Relaxed structures: PbTiO3

Biaxial strain was applied to PbTiO3 in the (110) plane. Positive strain is tensile. The atoms and the rest of the lattice relaxed, so that the only stress is the imposed one.

PbTiO3 (P4mm), -2% biaxial strain in the (110) plane, relaxed in PBE (Quantum ESPRESSO):
{"group": "Cmm2", "cell": {"a": 5.318, "b": 5.475, "c": 4.659}, "sites": [["O", "2b", 0, 0.5, 0.972], ["O", "4c", 0.25, 0.25, 0.489], ["Pb", "2a", 0, 0, 0.1437], ["Ti", "2b", 0, 0.5, 0.5964]]}

PbTiO3 (P4mm), -1% biaxial strain in the (110) plane, relaxed in PBE (Quantum ESPRESSO):
{"group": "Cmm2", "cell": {"a": 5.372, "b": 5.45, "c": 4.706}, "sites": [["O", "2b", 0, 0.5, 0.9679], ["O", "4c", 0.25, 0.25, 0.4884], ["Pb", "2a", 0, 0, 0.1485], ["Ti", "2b", 0, 0.5, 0.597]]}

PbTiO3 (P4mm), +1% biaxial strain in the (110) plane, relaxed in PBE (Quantum ESPRESSO):
{"group": "Cmm2", "cell": {"a": 5.406, "b": 5.481, "c": 4.802}, "sites": [["O", "2b", 0, 0.5, 0.0404], ["O", "4c", 0.25, 0.25, 0.5127], ["Pb", "2a", 0, 0, 0.8418], ["Ti", "2b", 0, 0.5, 0.4023]]}

PbTiO3 (P4mm), +2% biaxial strain in the (110) plane, relaxed in PBE (Quantum ESPRESSO):
{"group": "Cmm2", "cell": {"a": 5.387, "b": 5.535, "c": 4.849}, "sites": [["O", "2b", 0, 0.5, 0.0446], ["O", "4c", 0.25, 0.25, 0.5131], ["Pb", "2a", 0, 0, 0.8368], ["Ti", "2b", 0, 0.5, 0.4021]]}

PbTiO3 (P4mm), +2% biaxial strain in the (110) plane, other dimensions held, relaxed in PBE (Quantum ESPRESSO):
{"group": "Cmm2", "cell": {"a": 5.427, "b": 5.535, "c": 4.849}, "sites": [["O", "2b", 0, 0.5, 0.0458], ["O", "4c", 0.25, 0.25, 0.5132], ["Pb", "2a", 0, 0, 0.835], ["Ti", "2b", 0, 0.5, 0.4027]]}
